Relaxed structures: Mg4CuIn

In Mg4CuIn, one Mg atom in 16 (13-fold site) was replaced by Li, Zn or Sn. All runs used one cell of 24 atoms, in which the atoms and the lattice relaxed.

Mg4CuIn (C2/c), relaxed in r2SCAN:
{"group": "C2/c", "cell": {"a": 8.003, "b": 12.462, "c": 5.262, "beta": 108.8}, "sites": [["Cu", "4e", 0, 0.0021, 0.25], ["In", "4e", 0, 0.3755, 0.75], ["Mg", "8f", 0.1096, 0.174, 0.0585], ["Mg", "8f", 0.2134, 0.4168, 0.3561]]}

Mg4CuIn (C2/c), relaxed in PBEsol:
{"group": "C2/c", "cell": {"a": 7.992, "b": 12.398, "c": 5.239, "beta": 108.68}, "sites": [["Cu", "4e", 0, 0.0017, 0.25], ["In", "4e", 0, 0.3769, 0.75], ["Mg", "8f", 0.11, 0.1747, 0.0592], ["Mg", "8f", 0.214, 0.416, 0.3568]]}

Mg4CuIn (C2/c), relaxed in r2SCAN+rVV10:
{"group": "C2/c", "cell": {"a": 7.982, "b": 12.405, "c": 5.246, "beta": 108.77}, "sites": [["Cu", "4e", 0, 0.0019, 0.25], ["In", "4e", 0, 0.3762, 0.75], ["Mg", "8f", 0.1096, 0.1745, 0.0589], ["Mg", "8f", 0.2135, 0.416, 0.3563]]}

Mg4CuIn (C2/c), relaxed in HSE06:
{"group": "C2/c", "cell": {"a": 8.019, "b": 12.492, "c": 5.346, "beta": 109.09}, "sites": [["Cu", "4e", 0, 0.0021, 0.25], ["In", "4e", 0, 0.3781, 0.75], ["Mg", "8f", 0.1085, 0.1753, 0.0582], ["Mg", "8f", 0.2124, 0.4144, 0.3564]]}

Li substituting for Mg (13-fold site) in Mg4CuIn (C2/c), 1 in 16, relaxed in r2SCAN:
24
Lattice="-7.9961 0.0462 -0.0465 2.3207 -6.2482 4.9057 2.248 6.2867 4.9885" pbc="T T T"
Cu -0.419 0.045 1.266
Li -2.951 -0.965 1.712
Mg -1.611 2.231 2.16
Mg -0.097 -2.179 2.763
Mg 1.227 1.083 3.189
In -5.314 -1.52 3.666
Cu -1.256 0.009 3.669
In -1.352 4.707 3.767
Mg 0.284 -5.247 4.191
Mg -3.739 1.039 4.178
Mg -2.518 -2.09 4.599
Mg 1.43 4.156 4.725
Mg -4.873 -4.047 5.145
Mg -0.924 2.185 5.214
Mg 0.327 -0.989 5.657
Mg -3.7 5.31 5.678
In -2.061 -4.634 6.095
Cu -2.147 0.075 6.164
In 1.878 1.615 6.169
Mg -4.64 -0.982 6.659
Mg -3.348 2.256 7.086
Mg -1.82 -2.149 7.689
Mg -0.507 1.068 8.12
Cu -3 0.04 8.61

Li substituting for Mg (13-fold site) in Mg4CuIn (C2/c), 1 in 16, relaxed in PBEsol:
24
Lattice="-7.9798 0.0075 -0.0607 2.2945 -6.2092 4.9208 2.2825 6.2363 4.9612" pbc="T T T"
In -4.384 1.544 1.186
Cu -0.411 0.036 1.253
Li -2.924 -0.995 1.712
Mg -1.617 2.191 2.157
Mg -0.092 -2.168 2.751
Mg 1.212 1.075 3.182
In -5.28 -1.526 3.636
Cu -1.25 -0.001 3.677
In -1.298 4.683 3.722
Mg 0.258 -5.197 4.213
Mg -3.728 1.018 4.167
Mg -2.498 -2.132 4.574
Mg 1.47 4.098 4.693
Mg -4.892 -4.032 5.157
Mg -0.922 2.185 5.217
Mg 0.343 -1.026 5.639
Mg -3.647 5.207 5.632
Cu -2.126 0.038 6.138
In 1.874 1.568 6.163
Mg -4.602 -1.022 6.641
Mg -3.338 2.195 7.067
Mg -1.796 -2.168 7.668
Mg -0.505 1.048 8.095
Cu -2.977 0.004 8.597

Li substituting for Mg (13-fold site) in Mg4CuIn (C2/c), 1 in 16, relaxed in HSE06:
24
Lattice="-8.0193 0.0409 -0.0228 2.3082 -6.2879 4.9579 2.2438 6.3131 5.0205" pbc="T T T"
Cu -0.42 0.045 1.272
Li -2.968 -1.01 1.738
Mg -1.62 2.242 2.192
Mg -0.12 -2.201 2.785
Mg 1.221 1.105 3.217
In -5.34 -1.519 3.72
Cu -1.274 0.004 3.721
In -1.358 4.746 3.791
Mg 0.26 -5.255 4.243
Mg -3.772 1.06 4.231
Mg -2.534 -2.129 4.647
Mg 1.433 4.155 4.754
Mg -4.914 -4.062 5.225
Mg -0.952 2.218 5.278
Mg 0.32 -1.034 5.713
Mg -3.71 5.292 5.734
In -2.092 -4.695 6.173
Cu -2.168 0.067 6.229
In 1.863 1.593 6.221
Mg -4.676 -1.019 6.739
Mg -3.377 2.263 7.171
Mg -1.852 -2.183 7.766
Mg -0.526 1.089 8.201
Cu -3.033 0.023 8.707

Zn substituting for Mg (13-fold site) in Mg4CuIn (C2/c), 1 in 16, relaxed in r2SCAN:
24
Lattice="-7.9655 -0.1139 -0.044 2.1858 -6.2206 5.0018 2.3618 6.2178 4.9169" pbc="T T T"
Cu -0.443 0.022 1.222
In -4.423 1.451 1.248
Zn -2.751 -0.944 1.791
Mg -1.629 2.132 2.202
Mg -0.059 -2.149 2.73
Mg 1.161 0.997 3.204
In -5.14 -1.677 3.553
Cu -1.296 -0.06 3.717
Mg -3.772 0.971 4.206
Mg 0.097 -5.167 4.298
Mg -2.444 -2.287 4.584
Mg 1.548 4.028 4.652
Mg -5.027 -4.119 5.256
Mg -0.986 2.204 5.29
Mg 0.357 -1.139 5.631
Mg -3.506 5.053 5.597
Cu -2.128 -0.066 6.131
In 1.78 1.516 6.211
Mg -4.586 -1.134 6.664
Mg -3.403 1.981 7.12
Mg -1.795 -2.223 7.701
Mg -0.573 0.918 8.136
In 1.023 -1.563 8.669
Cu -3.022 -0.145 8.682

Zn substituting for Mg (13-fold site) in Mg4CuIn (C2/c), 1 in 16, relaxed in PBEsol:
24
Lattice="-7.9585 -0.103 -0.0477 2.1945 -6.1915 4.9851 2.3541 6.1772 4.8936" pbc="T T T"
Cu -0.443 0.019 1.219
In -4.409 1.421 1.233
Zn -2.749 -0.959 1.779
Mg -1.621 2.134 2.192
Mg -0.064 -2.149 2.722
Mg 1.161 1.003 3.189
In -5.137 -1.641 3.537
Cu -1.292 -0.053 3.701
Mg -3.757 0.977 4.186
Mg 0.118 -5.134 4.285
Mg -2.447 -2.281 4.552
Mg 1.539 3.994 4.624
Mg -5.006 -4.086 5.239
Mg -0.977 2.206 5.285
Mg 0.354 -1.141 5.609
Mg -3.525 5.012 5.564
Cu -2.123 -0.07 6.107
In 1.788 1.483 6.179
Mg -4.578 -1.139 6.635
Mg -3.397 1.983 7.084
Mg -1.793 -2.226 7.666
Mg -0.569 0.922 8.099
In 1.021 -1.541 8.647
Cu -3.013 -0.141 8.639

Zn substituting for Mg (13-fold site) in Mg4CuIn (C2/c), 1 in 16, relaxed in HSE06:
24
Lattice="-7.9642 -0.07 0.0209 2.1788 -6.2311 5.07 2.2867 6.2124 4.9938" pbc="T T T"
Cu -0.463 0.023 1.251
In -4.406 1.431 1.296
Zn -2.812 -1.028 1.823
Mg -1.619 2.179 2.255
Mg -0.118 -2.175 2.778
Mg 1.15 1.033 3.244
In -5.207 -1.6 3.706
Cu -1.338 -0.047 3.779
Mg -3.808 1.034 4.318
Mg 0.107 -5.124 4.359
Mg -2.484 -2.274 4.707
Mg 1.506 4.007 4.721
Mg -5.03 -4.092 5.385
Mg -1.03 2.224 5.389
Mg 0.304 -1.149 5.732
Mg -3.585 5.045 5.747
Cu -2.183 -0.043 6.272
In 1.744 1.471 6.294
Mg -4.66 -1.146 6.835
Mg -3.438 2.043 7.282
Mg -1.862 -2.228 7.857
Mg -0.617 0.984 8.287
In 0.945 -1.514 8.842
Cu -3.082 -0.119 8.857

Sn substituting for Mg (13-fold site) in Mg4CuIn (C2/c), 1 in 16, relaxed in r2SCAN:
24
Lattice="-8.0928 -0.1526 0.0031 2.1652 -6.1297 5.0566 2.3974 6.1667 4.995" pbc="T T T"
Cu -0.424 0.008 1.198
In -4.55 1.431 1.315
Sn -2.855 -1.14 1.813
Mg -1.694 2.05 2.211
Mg -0.048 -2.11 2.806
Mg 1.117 1.019 3.246
In -5.376 -1.633 3.783
Cu -1.333 -0.044 3.831
Mg 0.066 -5.1 4.333
Mg -3.861 1.003 4.332
Mg -2.53 -2.245 4.705
Mg 1.641 3.967 4.676
Mg -5.177 -4.09 5.382
Mg -1.03 2.197 5.355
Mg 0.293 -1.087 5.714
Mg -3.58 4.951 5.725
Cu -2.192 -0.039 6.257
In 1.777 1.515 6.325
Mg -4.643 -1.119 6.793
Mg -3.475 1.99 7.267
Mg -1.816 -2.172 7.838
Mg -0.628 0.932 8.286
In 1.048 -1.541 8.621
Cu -3.094 -0.131 8.843

Sn substituting for Mg (13-fold site) in Mg4CuIn (C2/c), 1 in 16, relaxed in PBEsol:
24
Lattice="-8.1101 -0.0744 -0.0222 2.2448 -6.1298 5.0115 2.3593 6.1299 4.9597" pbc="T T T"
Cu -0.429 0.009 1.211
In -4.521 1.432 1.257
Sn -2.869 -1.151 1.793
Mg -1.675 2.103 2.177
Mg -0.045 -2.132 2.793
Mg 1.15 1.027 3.208
In -5.389 -1.554 3.749
Cu -1.315 -0.026 3.765
Mg 0.166 -5.091 4.291
Mg -3.826 1.019 4.267
Mg 1.579 3.957 4.638
Mg -2.537 -2.205 4.66
Mg -5.084 -4.038 5.31
Mg -0.993 2.179 5.295
Mg 0.291 -1.065 5.673
Mg -3.667 4.989 5.662
Cu -2.184 -0.021 6.208
In 1.825 1.489 6.242
Mg -4.654 -1.085 6.727
Mg -3.452 2.056 7.172
Mg -1.814 -2.177 7.765
Mg -0.591 0.984 8.194
In 1.033 -1.503 8.602
Cu -3.071 -0.087 8.726

Sn substituting for Mg (13-fold site) in Mg4CuIn (C2/c), 1 in 16, relaxed in r2SCAN+rVV10:
24
Lattice="-8.07 -0.1429 -0.0044 2.1709 -6.1156 5.0384 2.3883 6.1429 4.9718" pbc="T T T"
Cu -0.424 0.006 1.196
In -4.535 1.422 1.302
Sn -2.847 -1.142 1.802
Mg -1.686 2.052 2.199
Mg -0.045 -2.109 2.793
Mg 1.12 1.019 3.23
In -5.354 -1.617 3.761
Cu -1.326 -0.043 3.808
Mg 0.076 -5.078 4.319
Mg -3.845 1.011 4.31
Mg -2.516 -2.244 4.681
Mg 1.635 3.946 4.652
Mg -1.022 2.192 5.331
Mg -5.15 -4.069 5.357
Mg 0.299 -1.094 5.688
Mg -3.574 4.93 5.69
Cu -2.18 -0.042 6.228
In 1.777 1.5 6.295
Mg -4.626 -1.12 6.76
Mg -3.458 1.99 7.23
Mg -1.805 -2.172 7.802
Mg -0.617 0.935 8.247
In 1.05 -1.531 8.592
Cu -3.078 -0.129 8.798

Sn substituting for Mg (13-fold site) in Mg4CuIn (C2/c), 1 in 16, relaxed in HSE06:
24
Lattice="-8.1175 -0.1155 0.0357 2.1798 -6.1434 5.0894 2.3559 6.19 5.0634" pbc="T T T"
Cu -0.449 0.015 1.231
In -4.543 1.42 1.346
Sn -2.903 -1.186 1.845
Mg -1.683 2.114 2.246
Mg -0.07 -2.136 2.842
Mg 1.129 1.064 3.277
In -5.409 -1.58 3.85
Cu -1.347 -0.027 3.858
Mg 0.079 -5.08 4.371
Mg -3.887 1.047 4.4
Mg -2.55 -2.228 4.779
Mg 1.594 3.99 4.75
Mg -5.178 -4.069 5.444
Mg -1.052 2.218 5.414
Mg 0.27 -1.088 5.776
Mg -3.657 4.985 5.823
Cu -2.229 -0.01 6.352
In 1.77 1.502 6.386
Mg -4.703 -1.124 6.892
Mg -3.505 2.061 7.361
Mg -1.867 -2.173 7.942
Mg -0.65 1.021 8.385
In 0.993 -1.475 8.742
Cu -3.135 -0.089 8.948
